Relaxed structures: WCrO6

In WCrO6, every O atom was replaced by S or Se. Each began in the structure of WCrO6, and the atoms and the lattice relaxed within its symmetry.

WCrO6 (P4/nmm), unstable to distortion according to a learned potential, relaxed in PBEsol (VASP):
{"group": "P4/nmm", "origin": 2, "cell": {"a": 5.076, "c": 8.614}, "sites": [["Cr", "2c", 0.25, 0.25, 0.5373], ["O", "2c", 0.25, 0.25, 0.2588], ["O", "2c", 0.25, 0.25, 0.7209], ["O", "4d", 0, 0, 0], ["O", "4e", 0, 0, 0.5], ["W", "2c", 0.25, 0.25, 0.0592]]}
